Relaxed structures: CrOCl

A uniaxial stress strained a sheet of CrOCl in its plane, at right angles to a shortest lattice vector. Positive strain is tensile. The atoms and the rest of the lattice relaxed, so that the only stress is the imposed one.

A sheet of CrOCl, spin-polarized, relaxed in r2SCAN (VASP):
6
Lattice="0 3.1903 0 -3.8681 0 0 0 0 18.0736" pbc="T T F"
Cl -1.934 0 6.501
Cr -1.934 1.595 8.192
O 0 1.595 8.624
O -1.934 0 9.45
Cr 0 0 9.881
Cl 0 1.595 11.573

A sheet of CrOCl, spin-polarized, relaxed in PBEsol+U (VASP):
6
Lattice="0 3.1974 0 -3.8923 0 0 0 0 18.0736" pbc="T T F"
Cl -1.946 0 6.491
Cr -1.946 1.599 8.189
O 0 1.599 8.62
O -1.946 0 9.453
Cr 0 0 9.885
Cl 0 1.599 11.583

A sheet of CrOCl, -1% uniaxial strain in its plane, at right angles to a shortest lattice vector, spin-polarized, relaxed in r2SCAN (VASP):
6
Lattice="0 3.1955 0 -3.8295 0 0 0 0 18.0736" pbc="T T F"
Cl -1.915 0 6.495
Cr -1.915 1.598 8.185
O 0 1.598 8.628
O -1.915 0 9.446
Cr 0 0 9.888
Cl 0 1.598 11.578

A sheet of CrOCl, -1% uniaxial strain in its plane, at right angles to a shortest lattice vector, spin-polarized, relaxed in PBEsol (Quantum ESPRESSO):
6
Lattice="0 3.1667 0 -3.7928 0 0 0 0 18.0736" pbc="T T F"
Cl -1.896 0 6.511
Cr -1.896 1.583 8.188
O 0 1.583 8.633
O -1.896 0 9.44
Cr 0 0 9.885
Cl 0 1.583 11.563

A sheet of CrOCl, -1% uniaxial strain in its plane, at right angles to a shortest lattice vector, spin-polarized, relaxed in PBEsol+U (VASP):
6
Lattice="0 3.2027 0 -3.8535 0 0 0 0 18.0736" pbc="T T F"
Cl -1.927 0 6.486
Cr -1.927 1.601 8.182
O 0 1.601 8.625
O -1.927 0 9.449
Cr 0 0 9.892
Cl 0 1.601 11.588

A sheet of CrOCl, -0.5% uniaxial strain in its plane, at right angles to a shortest lattice vector, spin-polarized, relaxed in r2SCAN (VASP):
6
Lattice="0 3.1928 0 -3.8488 0 0 0 0 18.0736" pbc="T T F"
Cl -1.924 0 6.498
Cr -1.924 1.596 8.189
O 0 1.596 8.626
O -1.924 0 9.448
Cr 0 0 9.885
Cl 0 1.596 11.576

A sheet of CrOCl, -0.5% uniaxial strain in its plane, at right angles to a shortest lattice vector, spin-polarized, relaxed in PBEsol (Quantum ESPRESSO):
6
Lattice="0 3.1638 0 -3.812 0 0 0 0 18.0736" pbc="T T F"
Cl -1.906 0 6.513
Cr -1.906 1.582 8.192
O 0 1.582 8.632
O -1.906 0 9.442
Cr 0 0 9.882
Cl 0 1.582 11.561

A sheet of CrOCl, -0.5% uniaxial strain in its plane, at right angles to a shortest lattice vector, spin-polarized, relaxed in PBEsol+U (VASP):
6
Lattice="0 3.2 0 -3.873 0 0 0 0 18.0736" pbc="T T F"
Cl -1.936 0 6.489
Cr -1.936 1.6 8.185
O 0 1.6 8.622
O -1.936 0 9.451
Cr 0 0 9.888
Cl 0 1.6 11.585

A sheet of CrOCl, +0.5% uniaxial strain in its plane, at right angles to a shortest lattice vector, spin-polarized, relaxed in r2SCAN (VASP):
6
Lattice="0 3.1876 0 -3.8875 0 0 0 0 18.0736" pbc="T T F"
Cl -1.944 0 6.503
Cr -1.944 1.594 8.196
O 0 1.594 8.622
O -1.944 0 9.452
Cr 0 0 9.878
Cl 0 1.594 11.571

A sheet of CrOCl, +0.5% uniaxial strain in its plane, at right angles to a shortest lattice vector, spin-polarized, relaxed in PBEsol (Quantum ESPRESSO):
6
Lattice="0 3.1579 0 -3.8503 0 0 0 0 18.0736" pbc="T T F"
Cl -1.925 0 6.517
Cr -1.925 1.579 8.198
O 0 1.579 8.629
O -1.925 0 9.445
Cr 0 0 9.875
Cl 0 1.579 11.557

A sheet of CrOCl, +0.5% uniaxial strain in its plane, at right angles to a shortest lattice vector, spin-polarized, relaxed in PBEsol+U (VASP):
6
Lattice="0 3.1949 0 -3.9119 0 0 0 0 18.0736" pbc="T T F"
Cl -1.956 0 6.493
Cr -1.956 1.597 8.192
O 0 1.597 8.618
O -1.956 0 9.455
Cr 0 0 9.882
Cl 0 1.597 11.58

A sheet of CrOCl, +1% uniaxial strain in its plane, at right angles to a shortest lattice vector, spin-polarized, relaxed in r2SCAN (VASP):
6
Lattice="0 3.1851 0 -3.9069 0 0 0 0 18.0736" pbc="T T F"
Cl -1.953 0 6.505
Cr -1.953 1.593 8.199
O 0 1.593 8.62
O -1.953 0 9.453
Cr 0 0 9.875
Cl 0 1.593 11.568

A sheet of CrOCl, +1% uniaxial strain in its plane, at right angles to a shortest lattice vector, spin-polarized, relaxed in PBEsol (Quantum ESPRESSO):
6
Lattice="0 3.1551 0 -3.8695 0 0 0 0 18.0736" pbc="T T F"
Cl -1.935 0 6.519
Cr -1.935 1.578 8.201
O 0 1.578 8.627
O -1.935 0 9.446
Cr 0 0 9.872
Cl 0 1.578 11.555

A sheet of CrOCl, +1% uniaxial strain in its plane, at right angles to a shortest lattice vector, spin-polarized, relaxed in PBEsol+U (VASP):
6
Lattice="0 3.1924 0 -3.9313 0 0 0 0 18.0736" pbc="T T F"
Cl -1.966 0 6.496
Cr -1.966 1.596 8.195
O 0 1.596 8.616
O -1.966 0 9.457
Cr 0 0 9.878
Cl 0 1.596 11.578

A sheet of CrOCl, +1% uniaxial strain in its plane, at right angles to a shortest lattice vector, other dimensions held, spin-polarized, relaxed in r2SCAN (VASP):
6
Lattice="0 3.1903 0 -3.9069 0 0 0 0 18.0736" pbc="T T F"
Cl -1.953 0 6.507
Cr -1.953 1.595 8.199
O 0 1.595 8.621
O -1.953 0 9.453
Cr 0 0 9.874
Cl 0 1.595 11.567

A sheet of CrOCl, +1% uniaxial strain in its plane, at right angles to a shortest lattice vector, other dimensions held, spin-polarized, relaxed in PBEsol (Quantum ESPRESSO):
6
Lattice="0 3.1604 0 -3.8695 0 0 0 0 18.0736" pbc="T T F"
Cl -1.935 0 6.521
Cr -1.935 1.58 8.202
O 0 1.58 8.628
O -1.935 0 9.446
Cr 0 0 9.872
Cl 0 1.58 11.552

A sheet of CrOCl, +1% uniaxial strain in its plane, at right angles to a shortest lattice vector, other dimensions held, spin-polarized, relaxed in PBEsol+U (VASP):
6
Lattice="0 3.1974 0 -3.9313 0 0 0 0 18.0736" pbc="T T F"
Cl -1.966 0 6.498
Cr -1.966 1.599 8.196
O 0 1.599 8.617
O -1.966 0 9.457
Cr 0 0 9.878
Cl 0 1.599 11.576
